Si3C2Ge (Imm2)

The starting structure is that of SiC (F-43m), with 1/3 of the C replaced by Ge in one ordered arrangement.

PBEsol: plane-wave DFT (VASP), gave the structure
PET-OMAD-S: machine-learned potential, relaxed for itself

Computing times, on virtual CPUs of a shared server
Method | k-points | One run
PBEsol (VASP) | 11×11×11 | 3.1 min on 1 CPU
PET-OMAD-S | n/a | under 1 s on 1 CPU
One run is the wall time to compute the 6-atom cell from scratch, at fixed geometry with those k-points, plus any analysis of its bands, orbitals and charges, which differs between methods.

The density of states is a broadened average over interpolated bands, and can be 20% or more from the value at the Fermi level itself. The formation energy's elemental references include diamond-cubic C.

Formation energy (eV/atom): PBEsol gives 0.092, PET-OMAD-S gives 0.071
Volume per atom (Å³): PBEsol gives 13.03, PET-OMAD-S gives 13.07
Bulk modulus (GPa): PET-OMAD-S gives 152
Density of states at E_F (states/eV per atom): PBEsol gives 0.13

It has no band gap in PBEsol.

At 0 K, PET-OMAD-S finds no imaginary vibration in a supercell of 24 atoms. In PBEsol it is unstable against its elements.

{"space_group": "Imm2 (No. 44)", "abc_angstrom": [3.205, 10.132, 4.817], "angles": [90, 90, 90], "sites": [["C", "4d", 0, 0.3253, 0.9965], ["Si", "4d", 0, 0.1917, 0.7165], ["Si", "2b", 0.5, 0, 0.3374], ["Ge", "2a", 0, 0, 0.9867]]}